Relaxed structures: EuCo4P3

Biaxial strain was applied to EuCo4P3 in the (001) plane. Positive strain is tensile. The atoms and the rest of the lattice relaxed, so that the only stress is the imposed one.

EuCo4P3 (P4/mmm), -2% biaxial strain in the (001) plane, spin-polarized, relaxed in PBEsol:
{"group": "P4/mmm", "cell": {"a": 3.57, "c": 8.179}, "sites": [["Co", "4i", 0, 0.5, 0.3411], ["Eu", "1a", 0, 0, 0], ["P", "1b", 0, 0, 0.5], ["P", "2h", 0.5, 0.5, 0.1939]]}

EuCo4P3 (P4/mmm), -2% biaxial strain in the (001) plane, spin-polarized, relaxed in r2SCAN:
{"group": "P4/mmm", "cell": {"a": 3.573, "c": 8.427}, "sites": [["Co", "4i", 0, 0.5, 0.3451], ["Eu", "1a", 0, 0, 0], ["P", "1b", 0, 0, 0.5], ["P", "2h", 0.5, 0.5, 0.202]]}

EuCo4P3 (P4/mmm), -2% biaxial strain in the (001) plane, spin-polarized, relaxed in HSE06:
{"group": "P4/mmm", "cell": {"a": 3.562, "c": 8.41}, "sites": [["Co", "4i", 0, 0.5, 0.346], ["Eu", "1a", 0, 0, 0], ["P", "1b", 0, 0, 0.5], ["P", "2h", 0.5, 0.5, 0.2062]]}

EuCo4P3 (P4/mmm), -1% biaxial strain in the (001) plane, spin-polarized, relaxed in PBEsol:
{"group": "P4/mmm", "cell": {"a": 3.606, "c": 8.073}, "sites": [["Co", "4i", 0, 0.5, 0.3401], ["Eu", "1a", 0, 0, 0], ["P", "1b", 0, 0, 0.5], ["P", "2h", 0.5, 0.5, 0.193]]}

EuCo4P3 (P4/mmm), -1% biaxial strain in the (001) plane, spin-polarized, relaxed in r2SCAN:
{"group": "P4/mmm", "cell": {"a": 3.609, "c": 8.336}, "sites": [["Co", "4i", 0, 0.5, 0.3443], ["Eu", "1a", 0, 0, 0], ["P", "1b", 0, 0, 0.5], ["P", "2h", 0.5, 0.5, 0.2017]]}

EuCo4P3 (P4/mmm), -1% biaxial strain in the (001) plane, spin-polarized, relaxed in HSE06:
{"group": "P4/mmm", "cell": {"a": 3.598, "c": 8.31}, "sites": [["Co", "4i", 0, 0.5, 0.3449], ["Eu", "1a", 0, 0, 0], ["P", "1b", 0, 0, 0.5], ["P", "2h", 0.5, 0.5, 0.2054]]}

EuCo4P3 (P4/mmm), +1% biaxial strain in the (001) plane, spin-polarized, relaxed in PBEsol:
{"group": "P4/mmm", "cell": {"a": 3.679, "c": 7.838}, "sites": [["Co", "4i", 0, 0.5, 0.3373], ["Eu", "1a", 0, 0, 0], ["P", "1b", 0, 0, 0.5], ["P", "2h", 0.5, 0.5, 0.1897]]}

EuCo4P3 (P4/mmm), +1% biaxial strain in the (001) plane, spin-polarized, relaxed in r2SCAN:
{"group": "P4/mmm", "cell": {"a": 3.682, "c": 8.164}, "sites": [["Co", "4i", 0, 0.5, 0.3426], ["Eu", "1a", 0, 0, 0], ["P", "1b", 0, 0, 0.5], ["P", "2h", 0.5, 0.5, 0.2008]]}

EuCo4P3 (P4/mmm), +1% biaxial strain in the (001) plane, spin-polarized, relaxed in HSE06:
{"group": "P4/mmm", "cell": {"a": 3.671, "c": 8.112}, "sites": [["Co", "4i", 0, 0.5, 0.3422], ["Eu", "1a", 0, 0, 0], ["P", "1b", 0, 0, 0.5], ["P", "2h", 0.5, 0.5, 0.2036]]}

EuCo4P3 (P4/mmm), +2% biaxial strain in the (001) plane, spin-polarized, relaxed in PBEsol:
{"group": "P4/mmm", "cell": {"a": 3.716, "c": 7.694}, "sites": [["Co", "4i", 0, 0.5, 0.3352], ["Eu", "1a", 0, 0, 0], ["P", "1b", 0, 0, 0.5], ["P", "2h", 0.5, 0.5, 0.1866]]}

EuCo4P3 (P4/mmm), +2% biaxial strain in the (001) plane, spin-polarized, relaxed in r2SCAN:
{"group": "P4/mmm", "cell": {"a": 3.719, "c": 8.077}, "sites": [["Co", "4i", 0, 0.5, 0.3417], ["Eu", "1a", 0, 0, 0], ["P", "1b", 0, 0, 0.5], ["P", "2h", 0.5, 0.5, 0.2003]]}

EuCo4P3 (P4/mmm), +2% biaxial strain in the (001) plane, spin-polarized, relaxed in HSE06:
{"group": "P4/mmm", "cell": {"a": 3.707, "c": 8.03}, "sites": [["Co", "4i", 0, 0.5, 0.3411], ["Eu", "1a", 0, 0, 0], ["P", "1b", 0, 0, 0.5], ["P", "2h", 0.5, 0.5, 0.2026]]}

EuCo4P3 (P4/mmm), +2% biaxial strain in the (001) plane, other dimensions held, spin-polarized, relaxed in PBEsol:
{"group": "P4/mmm", "cell": {"a": 3.716, "c": 7.962}, "sites": [["Co", "4i", 0, 0.5, 0.3392], ["Eu", "1a", 0, 0, 0], ["P", "1b", 0, 0, 0.5], ["P", "2h", 0.5, 0.5, 0.1947]]}

EuCo4P3 (P4/mmm), +2% biaxial strain in the (001) plane, other dimensions held, spin-polarized, relaxed in r2SCAN:
{"group": "P4/mmm", "cell": {"a": 3.719, "c": 8.249}, "sites": [["Co", "4i", 0, 0.5, 0.3438], ["Eu", "1a", 0, 0, 0], ["P", "1b", 0, 0, 0.5], ["P", "2h", 0.5, 0.5, 0.2041]]}

EuCo4P3 (P4/mmm), +2% biaxial strain in the (001) plane, other dimensions held, spin-polarized, relaxed in HSE06:
{"group": "P4/mmm", "cell": {"a": 3.707, "c": 8.211}, "sites": [["Co", "4i", 0, 0.5, 0.3439], ["Eu", "1a", 0, 0, 0], ["P", "1b", 0, 0, 0.5], ["P", "2h", 0.5, 0.5, 0.2074]]}
